Relaxed structures: In5GaAs3Sb3

Biaxial strain was applied to In5GaAs3Sb3 in the (100) plane. Positive strain is tensile. Indices refer to the conventional cell of the ordered crystal (Pmm2). The atoms and the rest of the lattice relaxed, so that the only stress is the imposed one.

In5GaAs3Sb3 (Pmm2), relaxed in r2SCAN (VASP):
{"group": "Pmm2", "cell": {"a": 4.424, "b": 4.437, "c": 18.803}, "sites": [["As", "1b", 0, 0.5, 0.4179], ["As", "1c", 0.5, 0, 0.2593], ["As", "1c", 0.5, 0, 0.9186], ["Ga", "1d", 0.5, 0.5, 0.487], ["In", "1a", 0, 0, 0.3386], ["In", "1a", 0, 0, 0.6575], ["In", "1a", 0, 0, 0.9985], ["In", "1d", 0.5, 0.5, 0.1802], ["In", "1d", 0.5, 0.5, 0.8394], ["Sb", "1b", 0, 0.5, 0.089], ["Sb", "1b", 0, 0.5, 0.748], ["Sb", "1c", 0.5, 0, 0.5659]]}

In5GaAs3Sb3 (Pmm2), relaxed in PBEsol (VASP):
{"group": "Pmm2", "cell": {"a": 4.408, "b": 4.422, "c": 18.698}, "sites": [["As", "1b", 0, 0.5, 0.418], ["As", "1c", 0.5, 0, 0.2592], ["As", "1c", 0.5, 0, 0.9186], ["Ga", "1d", 0.5, 0.5, 0.487], ["In", "1a", 0, 0, 0.3386], ["In", "1a", 0, 0, 0.6576], ["In", "1a", 0, 0, 0.9985], ["In", "1d", 0.5, 0.5, 0.1801], ["In", "1d", 0.5, 0.5, 0.8394], ["Sb", "1b", 0, 0.5, 0.089], ["Sb", "1b", 0, 0.5, 0.748], ["Sb", "1c", 0.5, 0, 0.5661]]}

In5GaAs3Sb3 (Pmm2), -0.75% biaxial strain in the (100) plane, relaxed in r2SCAN (VASP):
{"group": "Pmm2", "cell": {"a": 4.404, "b": 4.449, "c": 18.663}, "sites": [["As", "1b", 0, 0.5, 0.081], ["As", "1b", 0, 0.5, 0.7402], ["As", "1c", 0.5, 0, 0.5817], ["Ga", "1d", 0.5, 0.5, 0.5135], ["In", "1a", 0, 0, 0.0019], ["In", "1a", 0, 0, 0.343], ["In", "1a", 0, 0, 0.6617], ["In", "1d", 0.5, 0.5, 0.1609], ["In", "1d", 0.5, 0.5, 0.82], ["Sb", "1b", 0, 0.5, 0.4339], ["Sb", "1c", 0.5, 0, 0.2516], ["Sb", "1c", 0.5, 0, 0.9105]]}

In5GaAs3Sb3 (Pmm2), -0.75% biaxial strain in the (100) plane, relaxed in PBEsol (VASP):
{"group": "Pmm2", "cell": {"a": 4.389, "b": 4.435, "c": 18.558}, "sites": [["As", "1b", 0, 0.5, 0.081], ["As", "1b", 0, 0.5, 0.7402], ["As", "1c", 0.5, 0, 0.5815], ["Ga", "1d", 0.5, 0.5, 0.5135], ["In", "1a", 0, 0, 0.002], ["In", "1a", 0, 0, 0.3431], ["In", "1a", 0, 0, 0.6616], ["In", "1d", 0.5, 0.5, 0.1611], ["In", "1d", 0.5, 0.5, 0.8201], ["Sb", "1b", 0, 0.5, 0.4337], ["Sb", "1c", 0.5, 0, 0.2517], ["Sb", "1c", 0.5, 0, 0.9105]]}

In5GaAs3Sb3 (Pmm2), +0.75% biaxial strain in the (100) plane, relaxed in r2SCAN (VASP):
{"group": "Pmm2", "cell": {"a": 4.402, "b": 4.471, "c": 18.945}, "sites": [["As", "1b", 0, 0.5, 0.4176], ["As", "1c", 0.5, 0, 0.2589], ["As", "1c", 0.5, 0, 0.9183], ["Ga", "1d", 0.5, 0.5, 0.4873], ["In", "1a", 0, 0, 0.3389], ["In", "1a", 0, 0, 0.658], ["In", "1a", 0, 0, 0.9988], ["In", "1d", 0.5, 0.5, 0.1804], ["In", "1d", 0.5, 0.5, 0.8397], ["Sb", "1b", 0, 0.5, 0.0886], ["Sb", "1b", 0, 0.5, 0.7477], ["Sb", "1c", 0.5, 0, 0.5658]]}

In5GaAs3Sb3 (Pmm2), +0.75% biaxial strain in the (100) plane, relaxed in PBEsol (VASP):
{"group": "Pmm2", "cell": {"a": 4.385, "b": 4.455, "c": 18.839}, "sites": [["As", "1b", 0, 0.5, 0.4177], ["As", "1c", 0.5, 0, 0.2588], ["As", "1c", 0.5, 0, 0.9183], ["Ga", "1d", 0.5, 0.5, 0.4873], ["In", "1a", 0, 0, 0.3389], ["In", "1a", 0, 0, 0.658], ["In", "1a", 0, 0, 0.9989], ["In", "1d", 0.5, 0.5, 0.1803], ["In", "1d", 0.5, 0.5, 0.8397], ["Sb", "1b", 0, 0.5, 0.0886], ["Sb", "1b", 0, 0.5, 0.7477], ["Sb", "1c", 0.5, 0, 0.5659]]}

In5GaAs3Sb3 (Pmm2), +1.5% biaxial strain in the (100) plane, relaxed in r2SCAN (VASP):
{"group": "Pmm2", "cell": {"a": 4.383, "b": 4.504, "c": 19.086}, "sites": [["As", "1b", 0, 0.5, 0.4173], ["As", "1c", 0.5, 0, 0.2586], ["As", "1c", 0.5, 0, 0.9181], ["Ga", "1d", 0.5, 0.5, 0.4875], ["In", "1a", 0, 0, 0.3391], ["In", "1a", 0, 0, 0.6583], ["In", "1a", 0, 0, 0.9992], ["In", "1d", 0.5, 0.5, 0.1806], ["In", "1d", 0.5, 0.5, 0.84], ["Sb", "1b", 0, 0.5, 0.0883], ["Sb", "1b", 0, 0.5, 0.7474], ["Sb", "1c", 0.5, 0, 0.5656]]}

In5GaAs3Sb3 (Pmm2), +1.5% biaxial strain in the (100) plane, relaxed in PBEsol (VASP):
{"group": "Pmm2", "cell": {"a": 4.364, "b": 4.489, "c": 18.979}, "sites": [["As", "1b", 0, 0.5, 0.4175], ["As", "1c", 0.5, 0, 0.2584], ["As", "1c", 0.5, 0, 0.918], ["Ga", "1d", 0.5, 0.5, 0.4877], ["In", "1a", 0, 0, 0.3391], ["In", "1a", 0, 0, 0.6584], ["In", "1a", 0, 0, 0.9992], ["In", "1d", 0.5, 0.5, 0.1805], ["In", "1d", 0.5, 0.5, 0.84], ["Sb", "1b", 0, 0.5, 0.0882], ["Sb", "1b", 0, 0.5, 0.7474], ["Sb", "1c", 0.5, 0, 0.5657]]}

In5GaAs3Sb3 (Pmm2), +1.5% biaxial strain in the (100) plane, other dimensions held, relaxed in r2SCAN (VASP):
{"group": "Pmm2", "cell": {"a": 4.424, "b": 4.504, "c": 19.086}, "sites": [["As", "1b", 0, 0.5, 0.4175], ["As", "1c", 0.5, 0, 0.2588], ["As", "1c", 0.5, 0, 0.9183], ["Ga", "1d", 0.5, 0.5, 0.4874], ["In", "1a", 0, 0, 0.3388], ["In", "1a", 0, 0, 0.6581], ["In", "1a", 0, 0, 0.9989], ["In", "1d", 0.5, 0.5, 0.1804], ["In", "1d", 0.5, 0.5, 0.8397], ["Sb", "1b", 0, 0.5, 0.0886], ["Sb", "1b", 0, 0.5, 0.7477], ["Sb", "1c", 0.5, 0, 0.5659]]}

In5GaAs3Sb3 (Pmm2), +1.5% biaxial strain in the (100) plane, other dimensions held, relaxed in PBEsol (VASP):
{"group": "Pmm2", "cell": {"a": 4.408, "b": 4.489, "c": 18.979}, "sites": [["As", "1b", 0, 0.5, 0.4176], ["As", "1c", 0.5, 0, 0.2587], ["As", "1c", 0.5, 0, 0.9182], ["Ga", "1d", 0.5, 0.5, 0.4875], ["In", "1a", 0, 0, 0.3388], ["In", "1a", 0, 0, 0.6582], ["In", "1a", 0, 0, 0.9989], ["In", "1d", 0.5, 0.5, 0.1803], ["In", "1d", 0.5, 0.5, 0.8397], ["Sb", "1b", 0, 0.5, 0.0885], ["Sb", "1b", 0, 0.5, 0.7477], ["Sb", "1c", 0.5, 0, 0.566]]}
